Relaxed structures: LiH3N3C3O3Cl

In LiH3N3C3O3Cl, one Cl atom in 4 was replaced by S, Se or Br. All runs used one cell of 56 atoms, in which the atoms and the lattice relaxed.

S substituting for Cl in LiH3N3C3O3Cl (R3m), 1 in 4, spin-polarized, relaxed in HSE06:
{"group": "R3m", "cell": {"a": 15.451, "c": 10.196}, "sites": [["C", "9b", 0.0523, 0.1047, 0.3925], ["C", "9b", 0.2193, 0.4386, 0.7283], ["C", "18c", 0.0512, 0.4474, 0.3927], ["Cl", "9b", 0.1667, 0.3334, 0.0972], ["H", "9b", 0.0783, 0.1566, 0.7275], ["H", "9b", 0.1766, 0.0883, 0.3982], ["H", "18c", 0.0104, 0.2543, 0.0664], ["Li", "3a", 0, 0, 0.0307], ["Li", "9b", 0.1673, 0.3345, 0.3349], ["N", "9b", 0.0984, 0.5492, 0.3921], ["N", "9b", 0.0996, 0.0498, 0.3925], ["N", "18c", 0.1176, 0.3843, 0.7275], ["O", "9b", 0.0977, 0.1954, 0.3924], ["O", "9b", 0.137, 0.0685, 0.0634], ["O", "18c", 0.0961, 0.4015, 0.3923], ["S", "3a", 0, 0, 0.7359]]}

S substituting for Cl in LiH3N3C3O3Cl (R3m), 1 in 4, spin-polarized, relaxed in PBEsol:
{"group": "R3m", "cell": {"a": 15.432, "c": 9.76}, "sites": [["C", "9b", 0.0526, 0.1052, 0.3945], ["C", "9b", 0.2194, 0.4387, 0.729], ["C", "18c", 0.0519, 0.4473, 0.3937], ["Cl", "9b", 0.1668, 0.3335, 0.0861], ["H", "9b", 0.0768, 0.1536, 0.7282], ["H", "9b", 0.1789, 0.0894, 0.3989], ["H", "18c", 0.0124, 0.2556, 0.0658], ["Li", "3a", 0, 0, 0.0273], ["Li", "9b", 0.1672, 0.3344, 0.3345], ["N", "9b", 0.0995, 0.5498, 0.3933], ["N", "9b", 0.1002, 0.0501, 0.3953], ["N", "18c", 0.117, 0.3842, 0.7284], ["O", "9b", 0.0984, 0.1969, 0.3932], ["O", "9b", 0.136, 0.068, 0.0635], ["O", "18c", 0.0973, 0.401, 0.393], ["S", "3a", 0, 0, 0.7335]]}

S substituting for Cl in LiH3N3C3O3Cl (R3m), 1 in 4, spin-polarized, relaxed in r2SCAN:
{"group": "R3m", "cell": {"a": 15.472, "c": 9.524}, "sites": [["C", "9b", 0.0524, 0.1048, 0.3935], ["C", "9b", 0.2193, 0.4385, 0.7295], ["C", "18c", 0.0516, 0.4475, 0.3948], ["Cl", "9b", 0.1669, 0.3338, 0.0821], ["H", "9b", 0.078, 0.1561, 0.7296], ["H", "9b", 0.1768, 0.0884, 0.3969], ["H", "18c", 0.0104, 0.2545, 0.0652], ["Li", "3a", 0, 0, 0.0252], ["Li", "9b", 0.1673, 0.3346, 0.3344], ["N", "9b", 0.0989, 0.5494, 0.3944], ["N", "9b", 0.0997, 0.0498, 0.3939], ["N", "18c", 0.1174, 0.3841, 0.729], ["O", "9b", 0.0979, 0.1959, 0.3929], ["O", "9b", 0.1368, 0.0684, 0.064], ["O", "18c", 0.0967, 0.4014, 0.3947], ["S", "3a", 0, 0, 0.7351]]}

S substituting for Cl in LiH3N3C3O3Cl (R3m), 1 in 4, spin-polarized, relaxed in r2SCAN+D3(BJ) (doubtful: it relaxed to a cell whose proportions differ from the given one's by over 8%):
{"group": "R3m", "cell": {"a": 15.425, "c": 9.287}, "sites": [["C", "9b", 0.0525, 0.1051, 0.3944], ["C", "9b", 0.2193, 0.4387, 0.7289], ["C", "18c", 0.0517, 0.4474, 0.3949], ["Cl", "9b", 0.1669, 0.3338, 0.0793], ["H", "9b", 0.0778, 0.1556, 0.7301], ["H", "9b", 0.1772, 0.0886, 0.3976], ["H", "18c", 0.0108, 0.2547, 0.0646], ["Li", "3a", 0, 0, 0.0239], ["Li", "9b", 0.1673, 0.3346, 0.3353], ["N", "9b", 0.0991, 0.5496, 0.3946], ["N", "9b", 0.0999, 0.05, 0.395], ["N", "18c", 0.1173, 0.3842, 0.7285], ["O", "9b", 0.0982, 0.1963, 0.3938], ["O", "9b", 0.1364, 0.0682, 0.0634], ["O", "18c", 0.0969, 0.4012, 0.3952], ["S", "3a", 0, 0, 0.7352]]}

Se substituting for Cl in LiH3N3C3O3Cl (R3m), 1 in 4, spin-polarized, relaxed in HSE06:
{"group": "R3m", "cell": {"a": 15.513, "c": 10.285}, "sites": [["C", "9b", 0.0522, 0.1044, 0.3909], ["C", "9b", 0.2203, 0.4406, 0.7312], ["C", "18c", 0.0482, 0.446, 0.3912], ["Cl", "9b", 0.167, 0.334, 0.0991], ["H", "9b", 0.0804, 0.1607, 0.7242], ["H", "9b", 0.1759, 0.0879, 0.397], ["H", "18c", 0.0112, 0.2527, 0.0685], ["Li", "3a", 0, 0, 0.0379], ["Li", "9b", 0.1676, 0.3352, 0.335], ["N", "9b", 0.0948, 0.5474, 0.389], ["N", "9b", 0.0992, 0.0496, 0.391], ["N", "18c", 0.119, 0.3869, 0.7287], ["O", "9b", 0.0974, 0.1947, 0.3905], ["O", "9b", 0.1354, 0.0677, 0.069], ["O", "18c", 0.0932, 0.4005, 0.39], ["Se", "3a", 0, 0, 0.7365]]}

Se substituting for Cl in LiH3N3C3O3Cl (R3m), 1 in 4, spin-polarized, relaxed in PBEsol:
{"group": "R3m", "cell": {"a": 15.492, "c": 9.817}, "sites": [["C", "9b", 0.0525, 0.105, 0.3931], ["C", "9b", 0.2204, 0.4408, 0.7312], ["C", "18c", 0.0489, 0.4459, 0.3923], ["Cl", "9b", 0.167, 0.334, 0.0877], ["H", "9b", 0.0789, 0.1579, 0.726], ["H", "9b", 0.1782, 0.0891, 0.3979], ["H", "18c", 0.0133, 0.254, 0.0674], ["Li", "3a", 0, 0, 0.0338], ["Li", "9b", 0.1676, 0.3352, 0.3353], ["N", "9b", 0.0958, 0.5479, 0.3907], ["N", "9b", 0.0999, 0.0499, 0.3939], ["N", "18c", 0.1184, 0.3867, 0.7292], ["O", "9b", 0.0981, 0.1963, 0.3915], ["O", "9b", 0.1344, 0.0672, 0.0683], ["O", "18c", 0.0945, 0.4, 0.3911], ["Se", "3a", 0, 0, 0.7353]]}

Se substituting for Cl in LiH3N3C3O3Cl (R3m), 1 in 4, spin-polarized, relaxed in r2SCAN:
{"group": "R3m", "cell": {"a": 15.532, "c": 9.583}, "sites": [["C", "9b", 0.0523, 0.1045, 0.3917], ["C", "9b", 0.2203, 0.4405, 0.7321], ["C", "18c", 0.0486, 0.4461, 0.3934], ["Cl", "9b", 0.1672, 0.3344, 0.0836], ["H", "9b", 0.08, 0.1601, 0.7268], ["H", "9b", 0.1761, 0.088, 0.3957], ["H", "18c", 0.0112, 0.2529, 0.067], ["Li", "3a", 0, 0, 0.0338], ["Li", "9b", 0.1677, 0.3354, 0.3352], ["N", "9b", 0.0953, 0.5476, 0.3915], ["N", "9b", 0.0993, 0.0497, 0.3924], ["N", "18c", 0.1188, 0.3866, 0.7297], ["O", "9b", 0.0976, 0.1952, 0.3909], ["O", "9b", 0.1352, 0.0676, 0.0698], ["O", "18c", 0.0938, 0.4004, 0.3927], ["Se", "3a", 0, 0, 0.7364]]}

Se substituting for Cl in LiH3N3C3O3Cl (R3m), 1 in 4, spin-polarized, relaxed in r2SCAN+D3(BJ) (doubtful: it relaxed to a cell whose proportions differ from the given one's by over 8%):
{"group": "R3m", "cell": {"a": 15.482, "c": 9.343}, "sites": [["C", "9b", 0.0524, 0.1048, 0.392], ["C", "9b", 0.2203, 0.4407, 0.7318], ["C", "18c", 0.0488, 0.446, 0.3939], ["Cl", "9b", 0.1672, 0.3345, 0.0801], ["H", "9b", 0.0798, 0.1595, 0.7277], ["H", "9b", 0.1766, 0.0883, 0.3956], ["H", "18c", 0.0116, 0.2532, 0.0665], ["Li", "3a", 0, 0, 0.0325], ["Li", "9b", 0.1677, 0.3354, 0.3356], ["N", "9b", 0.0956, 0.5478, 0.3921], ["N", "9b", 0.0996, 0.0498, 0.3929], ["N", "18c", 0.1186, 0.3866, 0.7297], ["O", "9b", 0.0979, 0.1957, 0.3911], ["O", "9b", 0.1348, 0.0674, 0.0692], ["O", "18c", 0.0941, 0.4002, 0.3937], ["Se", "3a", 0, 0, 0.7368]]}

Br substituting for Cl in LiH3N3C3O3Cl (R3m), 1 in 4, relaxed in HSE06:
{"group": "R3m", "cell": {"a": 15.483, "c": 10.211}, "sites": [["Br", "3a", 0, 0, 0.7621], ["C", "9b", 0.0522, 0.1044, 0.3924], ["C", "9b", 0.2201, 0.4403, 0.7313], ["C", "18c", 0.0491, 0.4461, 0.3906], ["Cl", "9b", 0.1669, 0.3338, 0.0971], ["H", "9b", 0.0804, 0.1608, 0.7244], ["H", "9b", 0.1761, 0.0881, 0.3978], ["H", "18c", 0.0111, 0.2534, 0.0681], ["Li", "3a", 0, 0, 0.0149], ["Li", "9b", 0.1668, 0.3337, 0.3341], ["N", "9b", 0.0958, 0.5479, 0.3878], ["N", "9b", 0.0993, 0.0497, 0.3928], ["N", "18c", 0.1184, 0.386, 0.7283], ["O", "9b", 0.0975, 0.195, 0.3921], ["O", "9b", 0.1359, 0.0679, 0.0699], ["O", "18c", 0.0946, 0.4011, 0.3896]]}

Br substituting for Cl in LiH3N3C3O3Cl (R3m), 1 in 4, relaxed in PBEsol:
{"group": "R3m", "cell": {"a": 15.465, "c": 9.817}, "sites": [["Br", "3a", 0, 0, 0.7507], ["C", "9b", 0.0525, 0.1049, 0.3934], ["C", "9b", 0.2204, 0.4409, 0.732], ["C", "18c", 0.0493, 0.4458, 0.3921], ["Cl", "9b", 0.1669, 0.3338, 0.0873], ["H", "9b", 0.0794, 0.1588, 0.7254], ["H", "9b", 0.1783, 0.0891, 0.3978], ["H", "18c", 0.0134, 0.2545, 0.0678], ["Li", "3a", 0, 0, 0.0124], ["Li", "9b", 0.1669, 0.3338, 0.3345], ["N", "9b", 0.0962, 0.5481, 0.39], ["N", "9b", 0.0999, 0.05, 0.394], ["N", "18c", 0.1181, 0.3864, 0.7295], ["O", "9b", 0.0982, 0.1965, 0.3928], ["O", "9b", 0.1343, 0.0672, 0.0697], ["O", "18c", 0.0954, 0.4003, 0.3908]]}

Br substituting for Cl in LiH3N3C3O3Cl (R3m), 1 in 4, relaxed in r2SCAN:
{"group": "R3m", "cell": {"a": 15.512, "c": 9.56}, "sites": [["Br", "3a", 0, 0, 0.7492], ["C", "9b", 0.0522, 0.1045, 0.3928], ["C", "9b", 0.2202, 0.4404, 0.733], ["C", "18c", 0.0491, 0.4461, 0.3929], ["Cl", "9b", 0.167, 0.334, 0.0827], ["H", "9b", 0.0804, 0.1609, 0.7252], ["H", "9b", 0.1761, 0.0881, 0.3961], ["H", "18c", 0.0112, 0.2533, 0.0675], ["Li", "3a", 0, 0, 0.0148], ["Li", "9b", 0.167, 0.3339, 0.3346], ["N", "9b", 0.0957, 0.5479, 0.3903], ["N", "9b", 0.0993, 0.0497, 0.3932], ["N", "18c", 0.1184, 0.3861, 0.7299], ["O", "9b", 0.0977, 0.1954, 0.3927], ["O", "9b", 0.1355, 0.0677, 0.0717], ["O", "18c", 0.0948, 0.4009, 0.3922]]}

Br substituting for Cl in LiH3N3C3O3Cl (R3m), 1 in 4, relaxed in r2SCAN+D3(BJ) (doubtful: it relaxed to a cell whose proportions differ from the given one's by over 8%):
{"group": "R3m", "cell": {"a": 15.464, "c": 9.339}, "sites": [["Br", "3a", 0, 0, 0.7458], ["C", "9b", 0.0523, 0.1047, 0.3927], ["C", "9b", 0.2203, 0.4405, 0.7327], ["C", "18c", 0.0492, 0.446, 0.3937], ["Cl", "9b", 0.167, 0.334, 0.0798], ["H", "9b", 0.0802, 0.1603, 0.7262], ["H", "9b", 0.1766, 0.0883, 0.3957], ["H", "18c", 0.0116, 0.2536, 0.0671], ["Li", "3a", 0, 0, 0.0144], ["Li", "9b", 0.167, 0.3341, 0.3351], ["N", "9b", 0.096, 0.548, 0.3915], ["N", "9b", 0.0996, 0.0498, 0.3929], ["N", "18c", 0.1182, 0.3861, 0.73], ["O", "9b", 0.0979, 0.1958, 0.3928], ["O", "9b", 0.1351, 0.0675, 0.0709], ["O", "18c", 0.0951, 0.4007, 0.3933]]}
